Relaxed structures: HgZn3SeTe3

In HgZn3SeTe3, one Zn atom in 12 (next to 1 Se and 3 Te) was replaced by Al, Ga or In. All runs used one cell of 32 atoms, in which the atoms and the lattice relaxed.

HgZn3SeTe3 (Amm2), relaxed in r2SCAN+D3(BJ)-ATM:
{"group": "Amm2", "cell": {"a": 4.306, "b": 8.633, "c": 12.194}, "sites": [["Hg", "2b", 0.5, 0, 0.7481], ["Se", "2a", 0, 0, 0.3745], ["Te", "2a", 0, 0, 0.8884], ["Te", "4e", 0.5, 0.2388, 0.1193], ["Zn", "2b", 0.5, 0, 0.2592], ["Zn", "4d", 0, 0.2361, 0.4955]]}

Al substituting for Zn (next to 1 Se and 3 Te) in HgZn3SeTe3 (Amm2), 1 in 12, relaxed in r2SCAN:
32
Lattice="0 -8.6757 -0.0132 8.7052 -4.3286 6.1468 -8.7052 4.3471 6.16" pbc="T T T"
Hg -2.232 -4.362 3.007
Hg 2.232 -4.362 3.007
Zn 2.228 -8.658 3.208
Zn -2.228 0.018 3.221
Se 4.368 -8.666 4.604
Se 0 -8.632 4.628
Se -4.368 0.009 4.617
Te 0 -4.327 4.728
Te -4.37 -4.321 4.752
Te 4.37 -4.321 4.752
Zn 4.363 -10.71 6.074
Al 0 -6.595 6.067
Zn 4.376 -6.615 6.065
Zn -4.363 -2.034 6.087
Zn 0 -2.045 6.147
Zn -4.376 2.061 6.078
Te 6.53 -10.953 7.585
Te -2.162 -6.39 7.602
Te 2.162 -6.39 7.602
Te 6.524 -6.383 7.626
Te -6.53 -2.278 7.598
Te -2.188 -2.291 7.601
Te 2.188 -2.291 7.601
Te -6.524 2.293 7.639
Hg 2.154 -8.713 9.178
Hg -2.154 -0.037 9.191
Zn -2.151 -4.295 9.41
Zn 2.151 -4.295 9.41
Se 0 -4.305 10.787
Te 0 -8.65 10.913
Zn 0 -6.359 12.242
Zn 0 -2.254 12.272

Al substituting for Zn (next to 1 Se and 3 Te) in HgZn3SeTe3 (Amm2), 1 in 12, relaxed in PBEsol:
32
Lattice="0 -8.611 -0.0133 8.6406 -4.2961 6.093 -8.6406 4.3149 6.1063" pbc="T T T"
Hg -2.212 -4.333 2.986
Hg 2.212 -4.333 2.986
Zn 2.205 -8.598 3.178
Zn -2.205 0.013 3.191
Se 0 -8.585 4.569
Se 4.334 -8.602 4.559
Se -4.334 0.009 4.572
Te -4.34 -4.289 4.715
Te 0 -4.281 4.686
Te 4.34 -4.289 4.715
Zn 4.33 -10.627 6.021
Zn 4.344 -6.57 6.012
Al 0 -6.548 6.014
Zn -4.33 -2.016 6.034
Zn -4.344 2.041 6.025
Zn 0 -2.024 6.095
Te 6.482 -10.876 7.518
Te -2.159 -6.333 7.543
Te 2.159 -6.333 7.543
Te -6.482 -2.265 7.531
Te -2.173 -2.273 7.536
Te 2.173 -2.273 7.536
Te 6.476 -6.337 7.558
Te -6.476 2.274 7.571
Hg 2.137 -8.64 9.097
Hg -2.137 -0.029 9.11
Zn -2.137 -4.261 9.326
Zn 2.137 -4.261 9.326
Se 0 -4.273 10.688
Te 0 -8.586 10.822
Zn 0 -6.309 12.136
Zn 0 -2.244 12.164

Al substituting for Zn (next to 1 Se and 3 Te) in HgZn3SeTe3 (Amm2), 1 in 12, relaxed in r2SCAN+D3(BJ)-ATM:
32
Lattice="0 -8.6381 -0.0136 8.663 -4.3094 6.115 -8.663 4.3287 6.1286" pbc="T T T"
Hg -2.221 -4.345 2.988
Hg 2.221 -4.345 2.988
Zn 2.214 -8.622 3.195
Zn -2.214 0.016 3.209
Se 0 -8.596 4.601
Se 4.345 -8.628 4.58
Se -4.345 0.01 4.594
Te -4.35 -4.302 4.729
Te 0 -4.304 4.703
Te 4.35 -4.302 4.729
Zn 4.342 -10.661 6.042
Al 0 -6.564 6.035
Zn 4.354 -6.586 6.034
Zn -4.354 2.052 6.048
Zn -4.342 -2.023 6.055
Zn 0 -2.034 6.112
Te 6.499 -10.911 7.545
Te -2.154 -6.357 7.565
Te 2.154 -6.357 7.565
Te 6.493 -6.352 7.588
Te -6.499 -2.272 7.559
Te -2.177 -2.285 7.561
Te 2.177 -2.285 7.561
Te -6.493 2.286 7.601
Hg 2.143 -8.675 9.125
Hg -2.143 -0.037 9.139
Zn -2.142 -4.277 9.364
Zn 2.142 -4.277 9.364
Se 0 -4.284 10.73
Te 0 -8.611 10.858
Zn 0 -6.329 12.178
Zn 0 -2.246 12.208

Ga substituting for Zn (next to 1 Se and 3 Te) in HgZn3SeTe3 (Amm2), 1 in 12, relaxed in r2SCAN:
32
Lattice="0 -8.7214 -0.0387 8.6609 -4.3334 6.1264 -8.6609 4.3881 6.1651" pbc="T T T"
Hg -2.2 -4.388 3.005
Hg 2.2 -4.388 3.005
Zn 2.176 -8.755 3.125
Zn -2.176 -0.034 3.163
Se 0 -0.069 4.542
Se 4.293 -8.691 4.589
Se -4.293 0.03 4.628
Te -4.339 -4.323 4.747
Te 0 -4.269 4.717
Te 4.339 -4.323 4.747
Zn 4.32 -10.754 6.047
Ga 0 -6.615 6.002
Zn 4.312 -6.626 6.052
Zn -4.32 -2.033 6.085
Zn 0 -2.034 6.101
Zn -4.312 2.096 6.09
Te 6.493 -10.986 7.559
Te -2.171 -6.352 7.629
Te 2.171 -6.352 7.629
Te 6.48 -6.433 7.567
Te -6.493 -2.265 7.598
Te -2.162 -2.246 7.617
Te 2.162 -2.246 7.617
Te -6.48 2.288 7.606
Hg 2.151 -8.686 9.137
Hg -2.151 0.035 9.176
Zn -2.18 -4.282 9.384
Zn 2.18 -4.282 9.384
Se 0 -4.301 10.757
Te 0 -8.662 10.882
Zn 0 -6.369 12.208
Zn 0 -2.244 12.233

Ga substituting for Zn (next to 1 Se and 3 Te) in HgZn3SeTe3 (Amm2), 1 in 12, relaxed in PBEsol:
32
Lattice="0 -8.6489 -0.0299 8.6037 -4.3033 6.0793 -8.6037 4.3456 6.1092" pbc="T T T"
Hg -2.191 -4.352 2.984
Hg 2.191 -4.352 2.984
Zn 2.163 -8.676 3.118
Zn -2.163 -0.027 3.148
Se 0 -0.048 4.523
Se 4.274 -8.63 4.55
Se -4.274 0.019 4.58
Te -4.315 -4.295 4.713
Te 4.315 -4.295 4.713
Te 0 -4.228 4.675
Zn 4.295 -10.668 6.005
Zn 4.291 -6.585 6.002
Ga 0 -6.55 5.959
Zn -4.295 -2.019 6.035
Zn -4.291 2.064 6.032
Zn 0 -2.01 6.064
Te 6.451 -10.907 7.504
Te 6.438 -6.381 7.515
Te -6.451 -2.258 7.534
Te -6.438 2.268 7.545
Te -2.158 -6.313 7.563
Te 2.158 -6.313 7.563
Te -2.152 -2.245 7.55
Te 2.152 -2.245 7.55
Hg 2.133 -8.629 9.069
Hg -2.133 0.02 9.099
Zn -2.157 -4.257 9.31
Zn 2.157 -4.257 9.31
Se 0 -4.279 10.668
Te 0 -8.605 10.803
Zn 0 -6.324 12.114
Zn 0 -2.242 12.136

Ga substituting for Zn (next to 1 Se and 3 Te) in HgZn3SeTe3 (Amm2), 1 in 12, relaxed in r2SCAN+D3(BJ)-ATM:
32
Lattice="0 -8.6839 -0.0398 8.6188 -4.3138 6.0957 -8.6188 4.3701 6.1355" pbc="T T T"
Hg -2.188 -4.374 2.989
Hg 2.188 -4.374 2.989
Zn 2.166 -8.721 3.109
Zn -2.166 -0.037 3.149
Se 0 -0.067 4.518
Se 4.271 -8.652 4.566
Se -4.271 0.032 4.605
Te -4.32 -4.302 4.725
Te 4.32 -4.302 4.725
Te 0 -4.246 4.697
Zn 4.298 -10.704 6.015
Ga 0 -6.586 5.969
Zn 4.289 -6.596 6.02
Zn -4.298 -2.02 6.054
Zn 0 -2.014 6.071
Zn -4.289 2.088 6.06
Te 6.462 -10.943 7.52
Te 6.447 -6.406 7.53
Te -2.158 -6.317 7.591
Te 2.158 -6.317 7.591
Te -6.462 -2.259 7.559
Te -2.152 -2.239 7.579
Te 2.152 -2.239 7.579
Te -6.447 2.278 7.57
Hg 2.139 -8.648 9.085
Hg -2.139 0.036 9.125
Zn -2.17 -4.262 9.343
Zn 2.17 -4.262 9.343
Se 0 -4.28 10.703
Te 0 -8.624 10.828
Zn 0 -6.338 12.146
Zn 0 -2.234 12.173

In substituting for Zn (next to 1 Se and 3 Te) in HgZn3SeTe3 (Amm2), 1 in 12, relaxed in r2SCAN:
32
Lattice="0 -8.7485 -0.0449 8.7039 -4.3425 6.1496 -8.7039 4.406 6.1944" pbc="T T T"
Hg -2.242 -4.39 2.971
Hg 2.242 -4.39 2.971
Zn 2.203 -8.795 3.106
Zn -2.203 -0.046 3.151
Se 0 -0.161 4.485
Se 4.301 -8.708 4.608
Te 0 -4.198 4.647
Se -4.301 0.04 4.653
Te -4.33 -4.335 4.777
Te 4.33 -4.335 4.777
In 0 -6.66 6.029
Zn 4.334 -10.779 6.066
Zn 4.337 -6.643 6.071
Zn 0 -2.051 6.144
Zn -4.334 -2.031 6.111
Zn -4.337 2.105 6.116
Te 6.522 -11.017 7.57
Te 6.513 -6.442 7.56
Te -6.522 -2.269 7.615
Te -6.513 2.306 7.605
Te -2.278 -6.363 7.748
Te 2.278 -6.363 7.748
Te -2.173 -2.242 7.655
Te 2.173 -2.242 7.655
Hg 2.181 -8.736 9.215
Hg -2.181 0.012 9.26
Zn -2.203 -4.264 9.452
Zn 2.203 -4.264 9.452
Se 0 -4.296 10.803
Te 0 -8.671 10.923
Zn 0 -6.37 12.255
Zn 0 -2.236 12.273

In substituting for Zn (next to 1 Se and 3 Te) in HgZn3SeTe3 (Amm2), 1 in 12, relaxed in PBEsol:
32
Lattice="0 -8.6753 -0.0383 8.6421 -4.3106 6.1009 -8.6421 4.3648 6.1392" pbc="T T T"
Hg -2.229 -4.354 2.95
Hg 2.229 -4.354 2.95
Zn 2.189 -8.717 3.094
Zn -2.189 -0.042 3.132
Se 0 -0.143 4.46
Se 4.279 -8.646 4.566
Te 0 -4.153 4.602
Se -4.279 0.03 4.604
Te -4.303 -4.305 4.742
Te 4.303 -4.305 4.742
Zn 4.308 -10.692 6.021
In 0 -6.587 5.989
Zn 4.312 -6.602 6.017
Zn -4.308 -2.016 6.06
Zn 0 -2.025 6.106
Zn -4.312 2.073 6.055
Te 6.476 -10.934 7.513
Te 6.467 -6.389 7.503
Te -6.467 2.287 7.542
Te -6.476 -2.259 7.552
Te -2.161 -2.236 7.59
Te 2.161 -2.236 7.59
Te -2.269 -6.321 7.683
Te 2.269 -6.321 7.683
Hg 2.162 -8.672 9.145
Hg -2.162 0.003 9.184
Zn -2.18 -4.236 9.374
Zn 2.18 -4.236 9.374
Se 0 -4.272 10.711
Te 0 -8.611 10.842
Zn 0 -6.323 12.158
Zn 0 -2.233 12.174

In substituting for Zn (next to 1 Se and 3 Te) in HgZn3SeTe3 (Amm2), 1 in 12, relaxed in r2SCAN+D3(BJ)-ATM:
32
Lattice="0 -8.7098 -0.0479 8.6607 -4.321 6.1178 -8.6607 4.3888 6.1657" pbc="T T T"
Hg -2.229 -4.373 2.955
Hg 2.229 -4.373 2.955
Zn 2.195 -8.759 3.085
Zn -2.195 -0.049 3.133
Se 0 -0.166 4.455
Se 4.276 -8.667 4.582
Te 0 -4.179 4.627
Se -4.276 0.043 4.63
Te -4.309 -4.312 4.755
Te 4.309 -4.312 4.755
Zn 4.312 -10.726 6.032
In 0 -6.638 5.994
Zn 4.31 -6.614 6.039
Zn -4.312 -2.016 6.079
Zn 0 -2.035 6.114
Zn -4.31 2.096 6.086
Te 6.49 -10.969 7.529
Te 6.479 -6.412 7.519
Te -6.49 -2.259 7.577
Te -2.163 -2.23 7.618
Te 2.163 -2.23 7.618
Te -6.479 2.298 7.567
Te -2.265 -6.324 7.711
Te 2.265 -6.324 7.711
Hg 2.17 -8.692 9.163
Hg -2.17 0.018 9.21
Zn -2.193 -4.238 9.412
Zn 2.193 -4.238 9.412
Se 0 -4.272 10.748
Te 0 -8.628 10.867
Zn 0 -6.336 12.191
Zn 0 -2.223 12.212
